Crystal record: CaBeGe (F-43m)

CaBeGe was modelled from CaMgGe (F-43m) by replacing Mg by Be.

r2SCAN: meta-GGA DFT (VASP), gave the structure
G0W0@r2SCAN: many-body GW (VASP), at the r2SCAN geometry
PBEsol: plane-wave DFT (Quantum ESPRESSO), relaxed for itself
PET-OMat-S: machine-learned potential, relaxed for itself

Computing times, on virtual CPUs of a shared AMD EPYC server
Method | k-points | One run
r2SCAN (VASP) | 7×7×7 | not given
PBEsol (Quantum ESPRESSO) | 7×7×7 | 33 s on 1 CPU
TASK (GPAW) | 7×7×7 | not given
HSEsol (VASP) | 4×4×4 | not given
HSE06 (VASP) | 4×4×4 | not given
G0W0@r2SCAN (VASP) | 6×6×6 | not given
evGW0@r2SCAN (VASP) | 4×4×4 | not given
PET-OMat-S | n/a | under 1 s on 1 CPU
One run is the wall time to compute the 3-atom cell from scratch, at fixed geometry with those k-points, plus any analysis of its bands, orbitals and charges, which differs between methods. Semilocal runs correct the energies, forces and stresses of HSE06 (VASP) for a coarse k-mesh, and a single run's time leaves them out.

A machine-learned potential finds that this structure, once disturbed, distorts and gains at least 359 meV per atom. The G0W0@r2SCAN gap is rough, as its basis and k-mesh aren't fully converged.

Property | Method and value
Band gap (eV) | r2SCAN gives 0.91, G0W0@r2SCAN gives 1.11, PBEsol gives 0.65
Formation energy (eV/atom) | r2SCAN gives −0.110, PBEsol gives −0.087, PET-OMat-S gives −0.058
Volume per atom (Å³) | r2SCAN gives 21.05, PBEsol gives 20.30, PET-OMat-S gives 21.16
Mean static permittivity | PBEsol gives 15.8
Harmonic-mean electron mass (m_e) | r2SCAN gives 0.388, PBEsol gives 0.363
Harmonic-mean hole mass (m_e) | r2SCAN gives 0.36, PBEsol gives 0.38
Long-wavelength refractive index | PBEsol gives 3.70
Highest TO phonon at Γ (cm⁻¹) | PBEsol gives 317, PET-OMat-S gives 288

In r2SCAN the gap is indirect; the valence edge is mainly Ge p and Ca d; the conduction edge is mainly Ca d and Be p. The self-consistent evGW0@r2SCAN in the program VASP gives a band gap of 1.14 eV.

At 0 K, PBEsol finds almost no stiffness against one strain.

Cubic, F-43m (No. 216), with a = 6.321 Å
Be 4b (0, 0, 1/2)
Ca 4a (0, 0, 0)
Ge 4c (1/4, 1/4, 1/4)